Relaxed structures: InGa2AlP4

In InGa2AlP4, a fraction x of the Ga atoms was replaced by B. Every composition used one cell of 8 atoms with 2 of these sites, and the atoms and the lattice relaxed.

InGa2AlP4 (Pm), relaxed in vdW-DF2 (SIESTA):
{"group": "Pm", "cell": {"a": 7.071, "b": 4.076, "c": 7.073, "beta": 109.52}, "sites": [["Al", "1a", 0.5009, 0, 0.5], ["Ga", "1a", 0.999, 0, 0.9992], ["Ga", "1b", 0.9988, 0.5, 0.5], ["In", "1b", 0.5009, 0.5, 0.0013], ["P", "1a", 0.1279, 0, 0.3759], ["P", "1a", 0.6341, 0, 0.8614], ["P", "1b", 0.1112, 0.5, 0.8705], ["P", "1b", 0.6271, 0.5, 0.3916]]}

InGaBAlP4 (Pm), relaxed in r2SCAN (our DFT code):
{"group": "Pm", "cell": {"a": 6.561, "b": 3.766, "c": 6.65, "beta": 110.04}, "sites": [["Al", "1a", 0.5013, 0, 0.4995], ["B", "1a", 0.0039, 0, 0.9957], ["Ga", "1b", 0.4979, 0.5, 0.9972], ["In", "1b", 0.9944, 0.5, 0.4958], ["P", "1a", 0.3432, 0, 0.114], ["P", "1a", 0.8786, 0, 0.6748], ["P", "1b", 0.3906, 0.5, 0.6291], ["P", "1b", 0.8902, 0.5, 0.0939]]}

InGaBAlP4 (Pm), relaxed in PBEsol (our DFT code):
{"group": "Pm", "cell": {"a": 6.525, "b": 3.744, "c": 6.628, "beta": 109.88}, "sites": [["Al", "1a", 0.5016, 0, 0.498], ["B", "1a", 0.0043, 0, 0.9972], ["Ga", "1b", 0.4985, 0.5, 0.9975], ["In", "1b", 0.9931, 0.5, 0.4948], ["P", "1a", 0.3417, 0, 0.1132], ["P", "1a", 0.8793, 0, 0.6773], ["P", "1b", 0.3899, 0.5, 0.6292], ["P", "1b", 0.8915, 0.5, 0.0928]]}

InGaBAlP4 (Pm), relaxed in vdW-DF2 (SIESTA):
{"group": "Pm", "cell": {"a": 6.794, "b": 3.902, "c": 6.849, "beta": 110.44}, "sites": [["Al", "1a", 0.5001, 0, 0.5029], ["B", "1a", 0.0054, 0, 0.9931], ["Ga", "1b", 0.497, 0.5, 0.997], ["In", "1b", 0.9955, 0.5, 0.4974], ["P", "1a", 0.3432, 0, 0.1165], ["P", "1a", 0.8769, 0, 0.6726], ["P", "1b", 0.3906, 0.5, 0.6269], ["P", "1b", 0.8913, 0.5, 0.0936]]}

InB2AlP4 (Pm), relaxed in PBEsol (our DFT code):
{"group": "Pm", "cell": {"a": 6.162, "b": 3.562, "c": 6.449, "beta": 108.4}, "sites": [["Al", "1a", 0.4984, 0, 0.498], ["B", "1a", 0.997, 0, 0.9931], ["B", "1b", 0.499, 0.5, 0.9934], ["In", "1b", 0.996, 0.5, 0.4845], ["P", "1a", 0.3673, 0, 0.0988], ["P", "1a", 0.879, 0, 0.6777], ["P", "1b", 0.403, 0.5, 0.6716], ["P", "1b", 0.8604, 0.5, 0.0829]]}

InB2AlP4 (Pm), relaxed in HSE06 (our DFT code):
{"group": "Pm", "cell": {"a": 6.203, "b": 3.582, "c": 6.45, "beta": 108.63}, "sites": [["Al", "1a", 0.4996, 0, 0.5004], ["B", "1a", 0.9961, 0, 0.9922], ["B", "1b", 0.4989, 0.5, 0.9929], ["In", "1b", 0.9965, 0.5, 0.4863], ["P", "1a", 0.3675, 0, 0.0995], ["P", "1a", 0.8789, 0, 0.6753], ["P", "1b", 0.4021, 0.5, 0.6697], ["P", "1b", 0.8605, 0.5, 0.0838]]}

InB2AlP4 (Pm), relaxed in vdW-DF2 (SIESTA):
{"group": "Pm", "cell": {"a": 6.462, "b": 3.723, "c": 6.603, "beta": 108.98}, "sites": [["Al", "1a", 0.5011, 0, 0.5043], ["B", "1a", 0.9923, 0, 0.9887], ["B", "1b", 0.4994, 0.5, 0.9904], ["In", "1b", 0.999, 0.5, 0.4915], ["P", "1a", 0.3691, 0, 0.1023], ["P", "1a", 0.8766, 0, 0.6719], ["P", "1b", 0.4025, 0.5, 0.6659], ["P", "1b", 0.86, 0.5, 0.0851]]}
